Relaxed structures: Fe2Al

Films of Fe2Al with (001) faces were cut to different thicknesses. Each has the bulk's composition, and bare surfaces. The in-plane lattice was held at the bulk's, and all atoms relaxed.

The (001) surface of Fe2Al (I41/amd), 5.6 Å film, spin-polarized, relaxed in PBEsol:
6
Lattice="3.5665 0 0 0 3.5665 0 0 0 16.7056" pbc="T T F"
Al 0 0 6.503
Fe 1.783 1.783 6.729
Fe 1.783 0 8.353
Fe 0 1.783 8.353
Fe 1.783 1.783 9.977
Al 0 0 10.203

The (001) surface of Fe2Al (I41/amd), 5.6 Å film, spin-polarized, relaxed in r2SCAN:
6
Lattice="3.6361 0 0 0 3.6361 0 0 0 16.7056" pbc="T T F"
Al 0 0 6.452
Fe 1.818 1.818 6.631
Fe 1.818 0 8.353
Fe 0 1.818 8.353
Fe 1.818 1.818 10.075
Al 0 0 10.254

The (001) surface of Fe2Al (I41/amd), 11.2 Å film, spin-polarized, relaxed in PBEsol:
12
Lattice="3.5665 0 0 0 3.5665 0 0 0 22.2832" pbc="T T F"
Al 0 0 6.533
Fe 1.783 1.783 6.707
Fe 1.783 0 8.382
Fe 0 1.783 8.389
Al 0 0 10.154
Fe 1.783 1.783 10.196
Fe 1.783 0 12.087
Al 0 1.783 12.129
Fe 0 0 13.894
Fe 1.783 1.783 13.901
Fe 1.783 0 15.576
Al 0 1.783 15.75

The (001) surface of Fe2Al (I41/amd), 11.2 Å film, spin-polarized, relaxed in r2SCAN:
12
Lattice="3.6361 0 0 0 3.6361 0 0 0 22.2832" pbc="T T F"
Al 0 0 6.406
Fe 1.818 1.818 6.578
Fe 1.818 0 8.345
Fe 0 1.818 8.338
Al 0 0 10.15
Fe 1.818 1.818 10.201
Fe 1.818 0 12.082
Al 0 1.818 12.133
Fe 0 0 13.945
Fe 1.818 1.818 13.938
Fe 1.818 0 15.706
Al 0 1.818 15.877

The (001) surface of Fe2Al (I41/amd), 16.7 Å film, spin-polarized, relaxed in PBEsol:
18
Lattice="3.5665 0 0 0 3.5665 0 0 0 27.8609" pbc="T T F"
Al 0 0 6.543
Fe 1.783 1.783 6.72
Fe 1.783 0 8.392
Fe 0 1.783 8.398
Al 0 0 10.162
Fe 1.783 1.783 10.197
Fe 1.783 0 12.075
Al 0 1.783 12.144
Fe 0 0 13.93
Fe 1.783 1.783 13.931
Al 0 1.783 15.717
Fe 1.783 0 15.785
Fe 0 0 17.664
Al 1.783 1.783 17.699
Fe 1.783 0 19.469
Fe 0 1.783 19.463
Fe 0 0 21.141
Al 1.783 1.783 21.318

The (001) surface of Fe2Al (I41/amd), 16.7 Å film, spin-polarized, relaxed in r2SCAN:
18
Lattice="3.6361 0 0 0 3.6361 0 0 0 27.8609" pbc="T T F"
Al 0 0 6.365
Fe 1.818 1.818 6.539
Fe 1.818 0 8.307
Fe 0 1.818 8.302
Al 0 0 10.115
Fe 1.818 1.818 10.168
Fe 1.818 0 12.048
Al 0 1.818 12.104
Fe 0 0 13.941
Fe 1.818 1.818 13.92
Fe 1.818 0 15.813
Al 0 1.818 15.757
Fe 0 0 17.693
Al 1.818 1.818 17.746
Fe 1.818 0 19.554
Fe 0 1.818 19.559
Fe 0 0 21.322
Al 1.818 1.818 21.495

The (001) surface of Fe2Al (I41/amd), 22.3 Å film, spin-polarized, relaxed in PBEsol:
24
Lattice="3.5665 0 0 0 3.5665 0 0 0 33.4385" pbc="T T F"
Al 0 0 6.547
Fe 1.783 1.783 6.724
Fe 1.783 0 8.396
Fe 0 1.783 8.402
Al 0 0 10.166
Fe 1.783 1.783 10.2
Fe 1.783 0 12.082
Al 0 1.783 12.148
Fe 0 0 13.936
Fe 1.783 1.783 13.936
Al 0 1.783 15.724
Fe 1.783 0 15.785
Fe 0 0 17.654
Al 1.783 1.783 17.715
Fe 1.783 0 19.503
Fe 0 1.783 19.503
Al 1.783 1.783 21.291
Fe 0 0 21.357
Fe 0 1.783 23.238
Al 1.783 0 23.272
Fe 0 0 25.043
Fe 1.783 1.783 25.037
Fe 0 1.783 26.715
Al 1.783 0 26.892

The (001) surface of Fe2Al (I41/amd), 22.3 Å film, spin-polarized, relaxed in r2SCAN:
24
Lattice="3.6361 0 0 0 3.6361 0 0 0 33.4385" pbc="T T F"
Al 0 0 6.326
Fe 1.818 1.818 6.499
Fe 1.818 0 8.267
Fe 0 1.818 8.262
Al 0 0 10.076
Fe 1.818 1.818 10.129
Fe 1.818 0 12.008
Al 0 1.818 12.065
Fe 0 0 13.903
Fe 1.818 1.818 13.883
Al 0 1.818 15.722
Fe 1.818 0 15.779
Fe 0 0 17.66
Al 1.818 1.818 17.716
Fe 1.818 0 19.536
Fe 0 1.818 19.555
Fe 0 0 21.43
Al 1.818 1.818 21.373
Fe 0 1.818 23.31
Al 1.818 0 23.363
Fe 0 0 25.172
Fe 1.818 1.818 25.177
Fe 0 1.818 26.94
Al 1.818 0 27.112
